Relaxed structures: MgCd3SeTe3

In MgCd3SeTe3, every Mg atom was replaced by Be, Zn, Sn or Hg. Each began in the structure of MgCd3SeTe3, and the atoms and the lattice relaxed within its symmetry.

MgCd3SeTe3 (R3m), relaxed in N12 (VASP):
{"group": "R3m", "cell": {"a": 4.512, "c": 44.148}, "sites": [["Cd", "3a", 0, 0, 0.502], ["Cd", "3a", 0, 0, 0.7486], ["Cd", "3a", 0, 0, 0.9952], ["Mg", "3a", 0, 0, 0.2546], ["Se", "3a", 0, 0, 0.9351], ["Te", "3a", 0, 0, 0.1916], ["Te", "3a", 0, 0, 0.4382], ["Te", "3a", 0, 0, 0.6848]]}

MgCd3SeTe3 (R3m), relaxed in CAM-B3LYP (our DFT code):
{"group": "R3m", "cell": {"a": 4.542, "c": 44.551}, "sites": [["Cd", "3a", 0, 0, 0.0045], ["Cd", "3a", 0, 0, 0.2512], ["Cd", "3a", 0, 0, 0.4982], ["Mg", "3a", 0, 0, 0.7459], ["Se", "3a", 0, 0, 0.0645], ["Te", "3a", 0, 0, 0.315], ["Te", "3a", 0, 0, 0.5619], ["Te", "3a", 0, 0, 0.8087]]}

BeCd3SeTe3 (R3m), unstable to distortion according to a learned potential, relaxed in PBEsol (our DFT code):
{"group": "R3m", "cell": {"a": 4.358, "c": 43.43}, "sites": [["Be", "3a", 0, 0, 0.7477], ["Cd", "3a", 0, 0, 0.0086], ["Cd", "3a", 0, 0, 0.2519], ["Cd", "3a", 0, 0, 0.4953], ["Se", "3a", 0, 0, 0.069], ["Te", "3a", 0, 0, 0.3157], ["Te", "3a", 0, 0, 0.559], ["Te", "3a", 0, 0, 0.8027]]}

BeCd3SeTe3 (R3m), unstable to distortion according to a learned potential, relaxed in N12 (VASP):
{"group": "R3m", "cell": {"a": 4.386, "c": 43.457}, "sites": [["Be", "3a", 0, 0, 0.748], ["Cd", "3a", 0, 0, 0.0084], ["Cd", "3a", 0, 0, 0.2517], ["Cd", "3a", 0, 0, 0.4952], ["Se", "3a", 0, 0, 0.069], ["Te", "3a", 0, 0, 0.3157], ["Te", "3a", 0, 0, 0.5592], ["Te", "3a", 0, 0, 0.8029]]}

BeCd3SeTe3 (R3m), unstable to distortion according to a learned potential, relaxed in HSE06 (our DFT code):
{"group": "R3m", "cell": {"a": 4.403, "c": 43.847}, "sites": [["Be", "3a", 0, 0, 0.2518], ["Cd", "3a", 0, 0, 0.5048], ["Cd", "3a", 0, 0, 0.7482], ["Cd", "3a", 0, 0, 0.9915], ["Se", "3a", 0, 0, 0.9312], ["Te", "3a", 0, 0, 0.1972], ["Te", "3a", 0, 0, 0.441], ["Te", "3a", 0, 0, 0.6844]]}

ZnCd3SeTe3 (R3m), relaxed in N12 (VASP):
{"group": "R3m", "cell": {"a": 4.463, "c": 43.924}, "sites": [["Cd", "3a", 0, 0, 0.006], ["Cd", "3a", 0, 0, 0.2515], ["Cd", "3a", 0, 0, 0.4971], ["Se", "3a", 0, 0, 0.0661], ["Te", "3a", 0, 0, 0.3152], ["Te", "3a", 0, 0, 0.5608], ["Te", "3a", 0, 0, 0.8065], ["Zn", "3a", 0, 0, 0.7468]]}

ZnCd3SeTe3 (R3m), relaxed in HSE06 (our DFT code):
{"group": "R3m", "cell": {"a": 4.49, "c": 44.289}, "sites": [["Cd", "3a", 0, 0, 0.5029], ["Cd", "3a", 0, 0, 0.7485], ["Cd", "3a", 0, 0, 0.994], ["Se", "3a", 0, 0, 0.9341], ["Te", "3a", 0, 0, 0.1934], ["Te", "3a", 0, 0, 0.4392], ["Te", "3a", 0, 0, 0.6848], ["Zn", "3a", 0, 0, 0.2532]]}

SnCd3SeTe3 (R3m), unstable to distortion according to a learned potential, relaxed in r2SCAN (our DFT code):
{"group": "R3m", "cell": {"a": 4.797, "c": 41.248}, "sites": [["Cd", "3a", 0, 0, 0.5056], ["Cd", "3a", 0, 0, 0.7495], ["Cd", "3a", 0, 0, 0.9938], ["Se", "3a", 0, 0, 0.9287], ["Sn", "3a", 0, 0, 0.2638], ["Te", "3a", 0, 0, 0.1919], ["Te", "3a", 0, 0, 0.4363], ["Te", "3a", 0, 0, 0.6803]]}

SnCd3SeTe3 (R3m), unstable to distortion according to a learned potential, relaxed in PBEsol (our DFT code):
{"group": "R3m", "cell": {"a": 4.748, "c": 40.545}, "sites": [["Cd", "3a", 0, 0, 0.5061], ["Cd", "3a", 0, 0, 0.7495], ["Cd", "3a", 0, 0, 0.9935], ["Se", "3a", 0, 0, 0.9277], ["Sn", "3a", 0, 0, 0.2652], ["Te", "3a", 0, 0, 0.1922], ["Te", "3a", 0, 0, 0.4362], ["Te", "3a", 0, 0, 0.6797]]}

SnCd3SeTe3 (R3m), unstable to distortion according to a learned potential, relaxed in N12 (VASP):
{"group": "R3m", "cell": {"a": 4.765, "c": 41.302}, "sites": [["Cd", "3a", 0, 0, 0.5051], ["Cd", "3a", 0, 0, 0.7495], ["Cd", "3a", 0, 0, 0.994], ["Se", "3a", 0, 0, 0.9292], ["Sn", "3a", 0, 0, 0.2632], ["Te", "3a", 0, 0, 0.1918], ["Te", "3a", 0, 0, 0.4364], ["Te", "3a", 0, 0, 0.6807]]}

SnCd3SeTe3 (R3m), unstable to distortion according to a learned potential, relaxed in HSE06 (our DFT code):
{"group": "R3m", "cell": {"a": 4.798, "c": 41.367}, "sites": [["Cd", "3a", 0, 0, 0.5055], ["Cd", "3a", 0, 0, 0.7494], ["Cd", "3a", 0, 0, 0.9937], ["Se", "3a", 0, 0, 0.9289], ["Sn", "3a", 0, 0, 0.2637], ["Te", "3a", 0, 0, 0.192], ["Te", "3a", 0, 0, 0.4364], ["Te", "3a", 0, 0, 0.6804]]}

HgCd3SeTe3 (R3m), relaxed in r2SCAN (our DFT code):
{"group": "R3m", "cell": {"a": 4.576, "c": 44.689}, "sites": [["Cd", "3a", 0, 0, 0.5011], ["Cd", "3a", 0, 0, 0.7487], ["Cd", "3a", 0, 0, 0.9966], ["Hg", "3a", 0, 0, 0.2534], ["Se", "3a", 0, 0, 0.9373], ["Te", "3a", 0, 0, 0.1898], ["Te", "3a", 0, 0, 0.4377], ["Te", "3a", 0, 0, 0.6854]]}

HgCd3SeTe3 (R3m), relaxed in PBEsol (our DFT code):
{"group": "R3m", "cell": {"a": 4.529, "c": 44.279}, "sites": [["Cd", "3a", 0, 0, 0.0033], ["Cd", "3a", 0, 0, 0.2513], ["Cd", "3a", 0, 0, 0.499], ["Hg", "3a", 0, 0, 0.7465], ["Se", "3a", 0, 0, 0.0628], ["Te", "3a", 0, 0, 0.3145], ["Te", "3a", 0, 0, 0.5623], ["Te", "3a", 0, 0, 0.8102]]}

HgCd3SeTe3 (R3m), relaxed in N12 (VASP):
{"group": "R3m", "cell": {"a": 4.557, "c": 44.502}, "sites": [["Cd", "3a", 0, 0, 0.003], ["Cd", "3a", 0, 0, 0.2514], ["Cd", "3a", 0, 0, 0.4992], ["Hg", "3a", 0, 0, 0.7466], ["Se", "3a", 0, 0, 0.0623], ["Te", "3a", 0, 0, 0.3145], ["Te", "3a", 0, 0, 0.5626], ["Te", "3a", 0, 0, 0.8104]]}

HgCd3SeTe3 (R3m), relaxed in CAM-B3LYP (our DFT code):
{"group": "R3m", "cell": {"a": 4.575, "c": 44.837}, "sites": [["Cd", "3a", 0, 0, 0.0031], ["Cd", "3a", 0, 0, 0.2512], ["Cd", "3a", 0, 0, 0.499], ["Hg", "3a", 0, 0, 0.7471], ["Se", "3a", 0, 0, 0.0625], ["Te", "3a", 0, 0, 0.3144], ["Te", "3a", 0, 0, 0.5622], ["Te", "3a", 0, 0, 0.8103]]}

HgCd3SeTe3 (R3m), relaxed in HSE06 (our DFT code):
{"group": "R3m", "cell": {"a": 4.575, "c": 44.755}, "sites": [["Cd", "3a", 0, 0, 0.5011], ["Cd", "3a", 0, 0, 0.7487], ["Cd", "3a", 0, 0, 0.9966], ["Hg", "3a", 0, 0, 0.2532], ["Se", "3a", 0, 0, 0.9372], ["Te", "3a", 0, 0, 0.1898], ["Te", "3a", 0, 0, 0.4378], ["Te", "3a", 0, 0, 0.6855]]}

HgCd3SeTe3 (R3m), relaxed in LDA (SIESTA):
{"group": "R3m", "cell": {"a": 4.49, "c": 43.837}, "sites": [["Cd", "3a", 0, 0, 0.0033], ["Cd", "3a", 0, 0, 0.2513], ["Cd", "3a", 0, 0, 0.4992], ["Hg", "3a", 0, 0, 0.7461], ["Se", "3a", 0, 0, 0.0629], ["Te", "3a", 0, 0, 0.3146], ["Te", "3a", 0, 0, 0.5625], ["Te", "3a", 0, 0, 0.8101]]}
